Relaxed structures: Sm2Ti2O5S2

Films of Sm2Ti2O5S2 with (101) faces were cut to different thicknesses. Each has the bulk's composition, and bare surfaces. The in-plane lattice was held at the bulk's, and all atoms relaxed.

Sm2Ti2O5S2 (I4/mmm), spin-polarized, relaxed in PBEsol:
{"group": "I4/mmm", "cell": {"a": 3.793, "c": 22.82}, "sites": [["O", "2a", 0, 0, 0], ["O", "8g", 0, 0.5, 0.0984], ["S", "4e", 0, 0, 0.2053], ["Sm", "4e", 0, 0, 0.3337], ["Ti", "4e", 0, 0, 0.0787]]}

Sm2Ti2O5S2 (I4/mmm), spin-polarized, relaxed in r2SCAN:
{"group": "I4/mmm", "cell": {"a": 3.824, "c": 22.977}, "sites": [["O", "2a", 0, 0, 0], ["O", "8g", 0, 0.5, 0.0974], ["S", "4e", 0, 0, 0.2049], ["Sm", "4e", 0, 0, 0.3344], ["Ti", "4e", 0, 0, 0.0781]]}

The (101) surface of Sm2Ti2O5S2 (I4/mmm), 3.7 Å film, spin-polarized, relaxed in PBEsol:
11
Lattice="3.7933 0 0 -1.8967 11.5663 0 0 0 16.0058" pbc="T T F"
S 1.897 6.097 6.699
O 0 2.162 7.006
O 0 8.877 7.182
Sm 1.897 3.486 7.513
Ti 1.897 9.187 7.57
O 1.897 10.944 8.003
Ti 0 1.136 8.436
Sm 0 6.837 8.493
O 1.897 1.446 8.824
O 1.897 8.161 9
S 0 4.225 9.307

The (101) surface of Sm2Ti2O5S2 (I4/mmm), 3.7 Å film, spin-polarized, relaxed in r2SCAN:
11
Lattice="3.8238 0 0 -1.9119 11.6477 0 0 0 16.0058" pbc="T T F"
S 1.912 6.063 6.609
O 0 2.17 7.109
O 0 8.977 7.103
Ti 1.912 9.285 7.502
Sm 1.912 3.512 7.644
O 1.912 11.021 8.003
Sm 0 6.883 8.362
Ti 0 1.109 8.503
O 1.912 1.418 8.903
O 1.912 8.225 8.897
S 0 4.332 9.397

The (101) surface of Sm2Ti2O5S2 (I4/mmm), 7.5 Å film, spin-polarized, relaxed in PBEsol:
22
Lattice="3.7933 0 0 -1.8967 11.5663 0 0 0 19.7478" pbc="T T F"
O 0 2.263 6.648
Sm 1.897 3.536 7.018
S 1.897 6.491 7.088
O 0 8.897 7.591
Ti 1.897 9.143 7.831
O 1.897 11.001 7.759
Ti 0 1.177 8.165
O 1.897 1.648 8.419
S 0 4.049 8.962
Sm 0 6.919 9.092
O 1.897 8.506 9.515
O 0 1.194 10.233
Sm 1.897 2.781 10.656
S 1.897 5.651 10.786
O 0 8.053 11.328
Ti 1.897 8.524 11.583
Ti 0 0.558 11.917
O 1.897 10.266 11.989
O 1.897 0.804 12.157
S 0 3.209 12.66
Sm 0 6.164 12.73
O 1.897 7.437 13.099

The (101) surface of Sm2Ti2O5S2 (I4/mmm), 11.2 Å film, spin-polarized, relaxed in PBEsol:
33
Lattice="3.7933 0 0 -1.8967 11.5663 0 0 0 23.4898" pbc="T T F"
O 0 2.281 6.655
Sm 1.897 3.548 6.995
S 1.897 6.503 7.102
O 0 8.898 7.571
O 1.897 11.002 7.745
Ti 1.897 9.133 7.801
Ti 0 1.168 8.172
O 1.897 1.662 8.397
S 0 4.122 8.939
Sm 0 6.927 9.132
O 1.897 8.505 9.487
O 0 1.25 10.215
Sm 1.897 2.784 10.545
S 1.897 5.776 10.936
O 0 8.128 11.349
Ti 1.897 8.54 11.532
O 1.897 10.322 11.745
Ti 0 0.538 11.958
O 1.897 0.95 12.141
S 0 3.302 12.553
Sm 0 6.294 12.944
O 1.897 7.829 13.274
O 0 0.573 14.003
Sm 1.897 2.151 14.357
S 1.897 4.957 14.55
O 0 7.416 15.092
Ti 1.897 7.91 15.317
O 1.897 9.643 15.744
Ti 1.897 11.512 15.688
O 1.897 0.18 15.919
S 0 2.575 16.388
Sm 0 5.53 16.494
O 1.897 6.797 16.834
